Relaxed structures: ZrO2

In ZrO2, every O atom was replaced by S or Se. Each began in the structure of ZrO2, and the atoms and the lattice relaxed within its symmetry.

ZrS2 (Pca21), relaxed in LDA (CP2K):
{"group": "Pca2_1", "cell": {"a": 6.329, "b": 5.96, "c": 6.03}, "sites": [["S", "4a", 0.1138, 0.9128, 0.1304], ["S", "4a", 0.248, 0.4264, 0.9887], ["Zr", "4a", 0.0617, 0.7174, 0.737]]}

ZrSe2 (Pca21), relaxed in PBEsol (VASP):
{"group": "Pca2_1", "cell": {"a": 6.674, "b": 6.335, "c": 6.381}, "sites": [["Se", "4a", 0.1125, 0.9135, 0.1292], ["Se", "4a", 0.2474, 0.426, 0.9896], ["Zr", "4a", 0.0641, 0.718, 0.7372]]}

ZrSe2 (Pca21), relaxed in LDA (CP2K):
{"group": "Pca2_1", "cell": {"a": 6.628, "b": 6.294, "c": 6.337}, "sites": [["Se", "4a", 0.1129, 0.914, 0.1289], ["Se", "4a", 0.2475, 0.4253, 0.9897], ["Zr", "4a", 0.0647, 0.7179, 0.7374]]}
